In3Al3Ga2As8 (Pm)

This crystal was derived from In3Ga5As8 (Amm2; itself made from GaAs by substitution) by replacing 60% of the Ga by Al in an ordered pattern.

Method
Structure relaxed by LDA in the program GPAW. Also run on that structure: the hybrid HSE03 (VASP). Relaxed separately: the machine-learned potential PET-OMAD-S.

Computing times, on virtual CPUs of a shared server
Method | k-points | One run
LDA (GPAW) | 6×3×3 | 4.4 min on 2 CPUs
r2SCAN (VASP) | 6×3×3 | not given
HSE03 (VASP) | 4×2×2 | not given
PET-OMAD-S | n/a | under 1 s on 1 CPU
One run is the wall time to compute the 16-atom cell from scratch, at fixed geometry with those k-points, plus any analysis of its bands, orbitals and charges, which differs between methods.

Structure
The crystal is monoclinic (Pm). Its primitive cell in POSCAR format:
In3Al3Ga2As8
1.0
-4.0854 0 0
0 8.1657 -5.7692
0 -8.1617 -5.7637
Al Ga As In
3 2 8 3
Direct
0.5 0.1168 0.8715
0.5 0.3821 0.6295
0.5 0.6294 0.3814
0 0.7498 0.7494
0.5 0.8717 0.117
0.5 0.3599 0.8659
0 0.5132 0.2642
0.5 0.6287 0.6285
0 0.7555 0.9954
0.5 0.8663 0.3607
0 0.9961 0.7566
0.5 0.1153 0.115
0 0.2646 0.5137
0 0.0011 0.499
0 0.2508 0.2513
0 0.4986 0.0007

Properties
Band gap (eV): LDA gives 0.59, HSE03 gives 1.45
Formation energy (eV/atom): LDA gives −0.322, PET-OMAD-S gives −0.300
Volume per atom (Å³): LDA gives 24.04, PET-OMAD-S gives 24.73
Bulk modulus (GPa): PET-OMAD-S gives 61
Harmonic-mean electron mass (m_e): LDA gives 0.047
Harmonic-mean hole mass (m_e): LDA gives 0.10

In LDA the gap is direct; the valence edge is mainly As p. The tight-binding model GFN1-xTB has no result, as it failed a test of convergence.

Stability
At 0 K, PET-OMAD-S finds no imaginary vibration in a supercell of 64 atoms.